BaTi2Sb2S (P4/mmm)

The starting structure is that of BaTi2As2O (P4/mmm), with O replaced by S and As replaced by Sb.

How was it computed?
The geometry is from PBEsol (Quantum ESPRESSO, 40 Ry cutoff) under symmetry constraints. Single-point runs followed with LDA (VASP). Values from the machine-learned potential PET-OMat-S follow a separate relaxation.

Computing times, on virtual CPUs of a shared server
Method | k-points | One run
PBEsol (Quantum ESPRESSO) | 8×8×6 | 2.4 min on 8 CPUs
LDA (VASP) | 8×8×6 | not given
PET-OMat-S | n/a | under 1 s on 1 CPU
One run is the wall time to compute the 6-atom cell from scratch, at fixed geometry with those k-points, plus any analysis of its bands, orbitals and charges, which differs between methods.

The density of states is a broadened average over interpolated bands, and can be 20% or more from the value at the Fermi level itself. The formation energy's elemental references include the S8 molecule. The spins were started parallel, and another order may lie lower.

Where are the atoms?
The crystal is tetragonal (P4/mmm). Its primitive cell in fractional coordinates:
a, b, c = 4.675, 4.675, 6.494 Å; α, β, γ = 90°, 90°, 90°
S 0.5 0.5 0
Ti 0 0.5 0
Ti 0.5 0 0
Sb 0 0 0.2616
Sb 0 0 0.7384
Ba 0.5 0.5 0.5

What does the calculation predict?
Property | Method and value
Formation energy (eV/atom) | PBEsol gives −1.008, PET-OMat-S gives −0.933
Spin moment per atom (μB) | PBEsol gives 0.28, LDA gives 0.00
Volume per atom (Å³) | PBEsol gives 23.65, PET-OMat-S gives 24.76
Bulk modulus (GPa) | PET-OMat-S gives 58
Density of states at E_F (states/eV per atom) | PBEsol gives 0.92, LDA gives 1.14

It has no band gap in PBEsol, and the states at the Fermi level are mainly Ti d.

What is known of its stability?
At 0 K, PET-OMat-S finds no imaginary vibration in a supercell of 48 atoms.